Computed properties of Ta3Hf2C5 (Cm)

Ta3Hf2C5 was derived from Ta3Nb2N5 (Cm; itself made from TaN by substitution) by replacing N by C, then replacing Nb by Hf.

How was it computed?
PBEsol: plane-wave DFT (VASP), gave the structure
MACE-MPA-0: machine-learned potential, relaxed for itself
LAK: meta-GGA DFT (VASP), at the PBEsol geometry

Computing times, on virtual CPUs of a shared server
Method | k-points | One run
PBEsol (VASP) | 11×6×11 | 2.7 min on 4 CPUs
LAK (VASP) | 11×6×11 | 4.9 min on 6 CPUs
MACE-MPA-0 | n/a | under 1 s on 1 CPU
One run is the wall time to compute the 10-atom cell from scratch, at fixed geometry with those k-points, plus any analysis of its bands, orbitals and charges, which differs between methods.

The density of states is a broadened average over interpolated bands, and can be 20% or more from the value at the Fermi level itself. The formation energy's elemental references include diamond-cubic C.

Where are the atoms?
Monoclinic, Cm (No. 8), with a = 12.740 Å, b = 3.090 Å, c = 6.063 Å, β = 92.6°
C 2a (0.5286, 0, 0.110), 2a (0.1367, 0, 0.552), 2a (0.7333, 0, 0.930), 2a (0.3360, 0, 0.330), 2a (0.9306, 0, 0.739)
Hf 2a (0.4973, 0, 0.503), 2a (0.7045, 0, 0.305)
Ta 2a (0.9015, 0, 0.092), 2a (0.0996, 0, 0.897), 2a (0.2984, 0, 0.709)

What does the calculation predict?
Formation energy (eV/atom): PBEsol gives −0.223, MACE-MPA-0 gives −0.258
Volume per atom (Å³): PBEsol gives 11.92, MACE-MPA-0 gives 12.29
Bulk modulus (GPa): MACE-MPA-0 gives 238
Density of states within 0.4 eV of E_F (states/eV per atom): PBEsol gives 0.59, LAK gives 0.52

It has no band gap in PBEsol, and the states at the Fermi level are mainly Ta d and Hf d.

What is known of its stability?
At 0 K, MACE-MPA-0 finds no imaginary vibration in a supercell of 20 atoms.